TbNiGe (Pnma)

The starting structure is Materials Project mp-21424.

Method
VASP relaxed the atoms and the lattice in PBE, with PBE PAW potentials (Ni_pv, Ge_d, Tb_3), a 520 eV cutoff, Gaussian smearing of 0.1 eV and 4×6×4 k-points along the computed cell's own vectors. The spins are collinear and spin–orbit coupling is left out, so no moment has an orbital part. An atom's moment is the part within a sphere round it, so the atoms' moments needn't add up to the cell's.

Computing times, on virtual CPUs of a shared server
Method | k-points | Work | Runs | Total CPU time
PBE (VASP) | 4×6×4 | 1 cell of 12 atoms, relaxed | 6 | 6.1 h
A total includes any relaxation, mostly from another method's geometry, and further runs for band edges, spin states, other properties or references, whose cells and meshes can differ.

The 4f electrons of Tb are frozen in the core, as in Tb³⁺, so no computed moment includes theirs. By Hund's rules the free ion has 9 μB, from spin and orbit together, and a crystal's field can lower that. The PBE formation energy is against the pure elements, each relaxed by the same method, and has no fitted corrections. In a test on known compounds, such values lay typically 0.05 eV per atom from measured enthalpies, and over 0.18 in one case of ten. It doesn't show whether the crystal is stable against other compounds.

Structure
The crystal is orthorhombic, Pnma (No. 62), with a = 6.966 Å, b = 4.249 Å, c = 7.264 Å. These and the sites are of the conventional cell, and the computed one has 12 atoms.

Element | Site | Position | Spin moment in PBE, without the 4f electrons of Tb (μB)
Ni | 4c | 0.1927, 1/4, 0.9184 | 0.00
Ge | 4c | 0.1954, 3/4, 0.0888 | 0.00
Tb | 4c | 0.4904, 1/4, 0.2056 | 0.00

Results
Net spin moment of the 12-atom cell, without the 4f electrons of Tb: PBE gives 0.00 μB
Formation energy: PBE gives −0.790 eV/atom
Volume: PBE gives 17.92 Å³ per atom

In PBE the state given has no atom with a moment of 0.1 μB or more, and no gap or one of under 0.1 eV. Its spins started with sizes of 1.5 μB on Ni. The crystal was first relaxed from a start with parallel spins, and two other patterns of signs were then tried at that geometry. Both ended with much the same moments as the first. An order that wasn't tried may lie lower. The relaxation kept the symmetry of the atoms and their starting spins. Any distortions of under 0.02 Å were then averaged out.

Experiment
The measured ordered moment of Tb is 9.1 μB at 2 K (André et al., 1992; it includes the orbital moment).